Monoclinic Ti2MoS5Se from first principles

Ti2MoS5Se was modelled from W2MoS5Se (Cm; itself made from WS2 by substitution) by replacing W by Ti.

How was it computed?
The geometry is from r2SCAN+D3(BJ) (our DFT code, 500 eV cutoff) under symmetry constraints. Values from the hybrid HSE06+D3(BJ) (our DFT code) and rVV10 (our DFT code) follow a separate relaxation.

Computing times, on virtual CPUs of a shared AMD EPYC server
Method | k-points | One run
r2SCAN+D3(BJ) (our DFT code) | 10×5×10 | 3.9 min on 1 CPU
rVV10 (our DFT code) | 10×5×10 | 1.9 min on 1 CPU
r2SCAN (our DFT code) | 10×5×10 | 2.5 min on 1 CPU
SCAN+rVV10 (VASP) | 10×5×10 | not given
HSE06+D3(BJ) (our DFT code) | 10×5×10 | 2.1 min on 12 CPUs
One run is the wall time to compute the 9-atom cell from scratch, at fixed geometry with those k-points, plus any analysis of its bands, orbitals and charges, which differs between methods.

The formation energy's elemental references include the S8 molecule. HSE06+D3(BJ) (our DFT code): In tests on layered crystals, this functional made a layer's own lattice about 1% too small, and put the layers about 3% too close. HSE06+D3(BJ) tends to make a metal's bands too wide and its moments too large, so a GGA is often nearer to measurement. The density of states is a broadened average over interpolated bands, and can be 20% or more from the value at the Fermi level itself.

Where are the atoms?
The crystal is monoclinic (Cm). Its primitive cell in POSCAR format:
Ti2MoS5Se
1.0
0 3.2848 0
-1.9139 0 5.9946
8.6374 -1.6424 0.0058
S Se Mo Ti
5 1 1 2
Direct
0.1956 0.7454 0.3912
0.2504 0.2413 0.5007
0.8605 0.7403 0.721
0.9152 0.2482 0.8304
0.5262 0.751 0.0523
0.5832 0.2721 0.1664
0.9967 0.9959 0.9933
0.3371 0.9945 0.6742
0.6665 0.993 0.3331

What does the calculation predict?
Property | r2SCAN+D3(BJ) | HSE06+D3(BJ) | rVV10
Formation energy (eV/atom) | −1.209 | −1.203 | −1.086
Volume per atom (Å³) | 18.90 | 17.67 | 19.53
Bulk modulus (GPa) | n/a | n/a | 50
Density of states at E_F (states/eV per atom) | 0.43 | 0.20 | 0.55
Shear modulus (GPa) | n/a | n/a | 24
Highest phonon at Γ (cm⁻¹) | 405 | n/a | 377

It has no band gap in r2SCAN+D3(BJ), and the states at the Fermi level are mainly Mo d, Ti d and S p. It has none in HSE06+D3(BJ) either.

What is known of its stability?
At 0 K, r2SCAN+D3(BJ) finds no imaginary vibration at the zone centre.